Crystal record: BaPO3 (P21/c)

BaPO3 was modelled from BaPS3 (P21/c) by replacing S by O.

How was it computed?
VASP relaxed the cell in PBEsol, with PBE PAW potentials (O, P, Ba_sv_GW), a 520 eV cutoff, Gaussian smearing of 0.02 eV. That geometry also served for the hybrid HSE06@PBE (GPAW) and r2SCAN (Quantum ESPRESSO). A copy was also relaxed with the machine-learned potential MACE-MPA-0.

Computing times, on virtual CPUs of a shared server
Method | k-points | One run
PBEsol (VASP) | 4×3×2 | not given
r2SCAN (Quantum ESPRESSO) | 4×3×2 | 3.4 min on 16 CPUs
HSE06@PBE (GPAW) | 2×2×1 | not given
MACE-MPA-0 | n/a | under 1 s on 1 CPU
One run is the wall time to compute the 20-atom cell from scratch, at fixed geometry with those k-points, plus any analysis of its bands, orbitals and charges, which differs between methods.

The formation energy's elemental references include orthorhombic P.

Where are the atoms?
data_BaPO3
_symmetry_space_group_name_H-M 'P21/c'
_symmetry_Int_Tables_number 14
_cell_length_a 6.168
_cell_length_b 6.763
_cell_length_c 9.933
_cell_angle_alpha 90
_cell_angle_beta 123.2
_cell_angle_gamma 90
loop_
_atom_site_label
_atom_site_fract_x
_atom_site_fract_y
_atom_site_fract_z
P1 0.6513 0.3942 0.0721
O1 0.1533 0.9948 0.267
O2 0.231 0.6589 0.0262
O3 0.5088 0.2155 0.0874
Ba1 0.2854 0.3805 0.2455

Ba has 8 O at 2.68 to 2.98 Å; P has 3 O at 1.54 to 1.55 Å.

What does the calculation predict?
Property | Method and value
Band gap (eV) | PBEsol gives 5.21, HSE06@PBE gives 6.67, r2SCAN gives 5.76
Formation energy (eV/atom) | PBEsol gives −2.755, MACE-MPA-0 gives −2.791
Volume per atom (Å³) | PBEsol gives 17.33, MACE-MPA-0 gives 18.26
Bulk modulus (GPa) | MACE-MPA-0 gives 37
Harmonic-mean hole mass (m_e) | PBEsol gives 2.98, r2SCAN gives 3.03

In PBEsol the gap is nearly direct; the valence edge is mainly O p.

What is known of its stability?
At 0 K, MACE-MPA-0 finds no imaginary vibration in a supercell of 80 atoms.